Computed properties of Li6CoMnN4 (I222)

The starting structure is that of Li3FeN2 (C2/m), with Fe replaced by equal parts of Mn and Co in one ordered arrangement.

Method
PBEsol: plane-wave DFT (VASP), gave the structure
PET-OMat-S: machine-learned potential, relaxed for itself

Computing times, on virtual CPUs of a shared server
Method | k-points | One run
PBEsol (VASP) | 8×8×8 | 2.9 min on 2 CPUs
r2SCAN+rVV10 (VASP) | 8×8×8 | 10 min on 8 CPUs
PET-OMat-S | n/a | under 1 s on 1 CPU
One run is the wall time to compute the 12-atom cell from scratch, at fixed geometry with those k-points, plus any analysis of its bands, orbitals and charges, which differs between methods.

The properties listed below are for a state without spin. A further run found that under PBEsol a magnetic state lies lower, so the missing moment comes from the set-up and isn't that functional's prediction. The formation energy's elemental references include antiferromagnetic fcc Mn. The k-mesh alone can make changes of about 3% in the density of states, so its trend here is hardly resolved.

Properties
Formation energy (eV/atom): PBEsol gives −0.548, PET-OMat-S gives −0.500
Volume per atom (Å³): PBEsol gives 8.61, PET-OMat-S gives 9.03
Bulk modulus (GPa): PET-OMat-S gives 91
Shear modulus (GPa): PET-OMat-S gives 62
Debye temperature from elasticity (K): PET-OMat-S gives 692
Highest phonon at Γ (cm⁻¹): PET-OMat-S gives 640

It has no band gap in PBEsol, and the states at the Fermi level are mainly Co d and Mn d.

Stability
At 0 K, local-orbital WC in the program SIESTA finds no imaginary vibration at the zone centre.

Structure
The crystal is orthorhombic (I222). Its primitive cell in fractional coordinates:
a, b, c = 5.747, 5.747, 4.752 Å; α, β, γ = 114.42°, 114.42°, 47.51°
Li 0.25 0.75 0.5
Li 0.75 0.25 0.5
Li 0.9895 0.4895 0.7395
Li 0.5105 0.0105 0.2605
Li 0.4965 0.9965 0.7465
Li 0.0035 0.5035 0.2535
N 0.905 0.8687 0.1069
N 0.595 0.6313 0.3332
N 0.1313 0.095 0.8931
N 0.3687 0.405 0.6668
Mn 0.25 0.75 0
Co 0.75 0.25 0